Relaxed structures: CoSi

In CoSi, one Co atom in 16 was replaced by Mn, Cu or Zn. All runs used one cell of 32 atoms, in which the atoms and the lattice relaxed.

Mn substituting for Co in CoSi (Pm-3m), 1 in 16, spin-polarized, relaxed in r2SCAN (our DFT code):
{"group": "Fm-3m", "cell": {"a": 11.038}, "sites": [["Co", "4b", 0, 0, 0.5], ["Co", "8c", 0.25, 0.25, 0.25], ["Co", "24d", 0, 0.25, 0.25], ["Co", "24e", 0, 0, 0.2537], ["Mn", "4a", 0, 0, 0], ["Si", "32f", 0.1238, 0.1238, 0.1238], ["Si", "32f", 0.1252, 0.1252, 0.3748]]}

Mn substituting for Co in CoSi (Pm-3m), 1 in 16, spin-polarized, relaxed in PBEsol (VASP):
{"group": "Fm-3m", "cell": {"a": 11.007}, "sites": [["Co", "4b", 0, 0, 0.5], ["Co", "8c", 0.25, 0.25, 0.25], ["Co", "24d", 0, 0.25, 0.25], ["Co", "24e", 0, 0, 0.2497], ["Mn", "4a", 0, 0, 0], ["Si", "32f", 0.125, 0.125, 0.125], ["Si", "32f", 0.1252, 0.1252, 0.3748]]}

Mn substituting for Co in CoSi (Pm-3m), 1 in 16, spin-polarized, relaxed in LDA (our DFT code) (doubtful):
{"group": "Fm-3m", "cell": {"a": 10.907}, "sites": [["Co", "4b", 0, 0, 0.5], ["Co", "8c", 0.25, 0.25, 0.25], ["Co", "24d", 0, 0.25, 0.25], ["Co", "24e", 0, 0, 0.249], ["Mn", "4a", 0, 0, 0], ["Si", "32f", 0.125, 0.125, 0.375], ["Si", "32f", 0.1251, 0.1251, 0.1251]]}

Cu substituting for Co in CoSi (Pm-3m), 1 in 16, spin-polarized, relaxed in r2SCAN (our DFT code):
{"group": "Fm-3m", "cell": {"a": 11.078}, "sites": [["Co", "4b", 0, 0, 0.5], ["Co", "8c", 0.25, 0.25, 0.25], ["Co", "24d", 0, 0.25, 0.25], ["Co", "24e", 0, 0, 0.251], ["Cu", "4a", 0, 0, 0], ["Si", "32f", 0.1244, 0.1244, 0.3756], ["Si", "32f", 0.1264, 0.1264, 0.1264]]}

Cu substituting for Co in CoSi (Pm-3m), 1 in 16, spin-polarized, relaxed in PBEsol (VASP):
{"group": "Fm-3m", "cell": {"a": 11.04}, "sites": [["Co", "4b", 0, 0, 0.5], ["Co", "8c", 0.25, 0.25, 0.25], ["Co", "24d", 0, 0.25, 0.25], ["Co", "24e", 0, 0, 0.2499], ["Cu", "4a", 0, 0, 0], ["Si", "32f", 0.1248, 0.1248, 0.3752], ["Si", "32f", 0.1272, 0.1272, 0.1272]]}

Cu substituting for Co in CoSi (Pm-3m), 1 in 16, spin-polarized, relaxed in LDA (our DFT code) (doubtful):
{"group": "Fm-3m", "cell": {"a": 10.935}, "sites": [["Co", "4b", 0, 0, 0.5], ["Co", "8c", 0.25, 0.25, 0.25], ["Co", "24d", 0, 0.25, 0.25], ["Co", "24e", 0, 0, 0.2496], ["Cu", "4a", 0, 0, 0], ["Si", "32f", 0.1247, 0.1247, 0.3753], ["Si", "32f", 0.1272, 0.1272, 0.1272]]}

Zn substituting for Co in CoSi (Pm-3m), 1 in 16, spin-polarized, relaxed in r2SCAN (our DFT code):
{"group": "Fm-3m", "cell": {"a": 11.108}, "sites": [["Co", "4b", 0, 0, 0.5], ["Co", "8c", 0.25, 0.25, 0.25], ["Co", "24d", 0, 0.25, 0.25], ["Co", "24e", 0, 0, 0.2496], ["Si", "32f", 0.124, 0.124, 0.376], ["Si", "32f", 0.1288, 0.1288, 0.1288], ["Zn", "4a", 0, 0, 0]]}

Zn substituting for Co in CoSi (Pm-3m), 1 in 16, spin-polarized, relaxed in PBEsol (VASP):
{"group": "Fm-3m", "cell": {"a": 11.069}, "sites": [["Co", "4b", 0, 0, 0.5], ["Co", "8c", 0.25, 0.25, 0.25], ["Co", "24d", 0, 0.25, 0.25], ["Co", "24e", 0, 0, 0.2475], ["Si", "32f", 0.1243, 0.1243, 0.3757], ["Si", "32f", 0.1295, 0.1295, 0.1295], ["Zn", "4a", 0, 0, 0]]}

Zn substituting for Co in CoSi (Pm-3m), 1 in 16, spin-polarized, relaxed in LDA (our DFT code) (doubtful):
{"group": "Fm-3m", "cell": {"a": 10.966}, "sites": [["Co", "4b", 0, 0, 0.5], ["Co", "8c", 0.25, 0.25, 0.25], ["Co", "24d", 0, 0.25, 0.25], ["Co", "24e", 0, 0, 0.2469], ["Si", "32f", 0.1241, 0.1241, 0.3759], ["Si", "32f", 0.1295, 0.1295, 0.1295], ["Zn", "4a", 0, 0, 0]]}
